Relaxed structures: Sc12FeAl3

In Sc12FeAl3, one Sc atom in 24 (site 2 of 5) was replaced by Mn or Zr. All runs used one cell of 32 atoms, in which the atoms and the lattice relaxed.

Sc12FeAl3 (P4/mmm), spin-polarized, relaxed in PBEsol:
{"group": "P4/mmm", "cell": {"a": 4.36, "c": 17.29}, "sites": [["Al", "1d", 0.5, 0.5, 0.5], ["Al", "2h", 0.5, 0.5, 0.2464], ["Fe", "1c", 0.5, 0.5, 0], ["Sc", "1a", 0, 0, 0], ["Sc", "1b", 0, 0, 0.5], ["Sc", "2g", 0, 0, 0.2459], ["Sc", "4i", 0, 0.5, 0.1157], ["Sc", "4i", 0, 0.5, 0.3734]]}

Mn substituting for Sc (site 2 of 5) in Sc12FeAl3 (P4/mmm), 1 in 24, spin-polarized, relaxed in PBEsol:
{"group": "I4/mmm", "cell": {"a": 6.142, "c": 34.224}, "sites": [["Al", "4c", 0, 0.5, 0], ["Al", "8g", 0, 0.5, 0.1249], ["Fe", "4d", 0, 0.5, 0.25], ["Mn", "2a", 0, 0, 0], ["Sc", "2b", 0, 0, 0.5], ["Sc", "4e", 0, 0, 0.1262], ["Sc", "4e", 0, 0, 0.2498], ["Sc", "4e", 0, 0, 0.3754], ["Sc", "16m", 0.243, 0.243, 0.0594], ["Sc", "16m", 0.2493, 0.2493, 0.3088]]}

Mn substituting for Sc (site 2 of 5) in Sc12FeAl3 (P4/mmm), 1 in 24, spin-polarized, relaxed in r2SCAN (doubtful):
{"group": "I4/mmm", "cell": {"a": 6.241, "c": 35.045}, "sites": [["Al", "4c", 0, 0.5, 0], ["Al", "8g", 0, 0.5, 0.1249], ["Fe", "4d", 0, 0.5, 0.25], ["Mn", "2a", 0, 0, 0], ["Sc", "2b", 0, 0, 0.5], ["Sc", "4e", 0, 0, 0.1251], ["Sc", "4e", 0, 0, 0.2497], ["Sc", "4e", 0, 0, 0.3766], ["Sc", "16m", 0.246, 0.246, 0.061], ["Sc", "16m", 0.2493, 0.2493, 0.3106]]}

Zr substituting for Sc (site 2 of 5) in Sc12FeAl3 (P4/mmm), 1 in 24, spin-polarized, relaxed in PBEsol:
{"group": "I4/mmm", "cell": {"a": 6.157, "c": 34.589}, "sites": [["Al", "4c", 0, 0.5, 0], ["Al", "8g", 0, 0.5, 0.1268], ["Fe", "4d", 0, 0.5, 0.25], ["Sc", "2b", 0, 0, 0.5], ["Sc", "4e", 0, 0, 0.1271], ["Sc", "4e", 0, 0, 0.25], ["Sc", "4e", 0, 0, 0.3731], ["Sc", "16m", 0.248, 0.248, 0.0625], ["Sc", "16m", 0.2499, 0.2499, 0.308], ["Zr", "2a", 0, 0, 0]]}
